Tetragonal Ga2AlTe4 from first principles

This crystal was derived from In2AlTe4 (I-42m) by replacing In by Ga.

How was it computed?
PBEsol: plane-wave DFT (our DFT code), gave the structure
HISS+SOC: hybrid DFT (our DFT code), at the PBEsol geometry
PET-OMAD-S: machine-learned potential, relaxed for itself
r2SCAN: meta-GGA DFT (GPAW), relaxed for itself

Computing times, on virtual CPUs of a shared AMD EPYC server
Method | k-points | One run
PBEsol (our DFT code) | 7×7×7 | 60 s on 1 CPU
r2SCAN (GPAW) | 7×7×7 | not given
r2SCAN-L (VASP) | 7×7×7 | not given
HSE06 (our DFT code) | 6×6×6 | 2 min on 6 CPUs
HISS+SOC (our DFT code) | 6×6×6 | 4.3 min on 16 CPUs
PET-OMAD-S | n/a | under 1 s on 1 CPU
One run is the wall time to compute the 7-atom cell from scratch, at fixed geometry with those k-points, plus any analysis of its bands, orbitals and charges, which differs between methods.

The cell's proportions changed by 35% as it relaxed. A machine-learned potential finds that this structure, once disturbed, distorts and gains at least 7 meV per atom. PBEsol: This metal's shear constants change too much with the k-mesh or smearing to give. HISS+SOC tends to make a metal's bands too wide and its moments too large, so a GGA is often nearer to measurement. HISS is a doubly range-separated hybrid on PBE, with exact exchange only at middle range. The density of states is a broadened average over interpolated bands, and can be 20% or more from the value at the Fermi level itself.

Where are the atoms?
Tetragonal, I-42m (No. 121), with a = 6.079 Å, c = 11.679 Å
Al 2a (0, 0, 0)
Ga 4d (0, 1/2, 1/4)
Te 8i (0.232, 0.232, 0.3903)

What is known of its stability?
At 0 K, PET-OMAD-S finds no imaginary vibration in a supercell of 56 atoms.

What does the calculation predict?
Method | Formation energy (eV/atom) | Volume per atom (Å³) | Bulk modulus (GPa) | Density of states within 0.4 eV of E_F (states/eV per atom)
PBEsol | −0.249 | 30.82 | n/a | 0.39
HISS+SOC | n/a | n/a | n/a | 0.35
PET-OMAD-S | −0.234 | 31.10 | 23 | n/a
r2SCAN | −0.375 | 32.47 | n/a | 0.32

It has no band gap in PBEsol, and the states at the Fermi level are mainly Te p and Ga s. It has none in HSE06 or HISS+SOC either.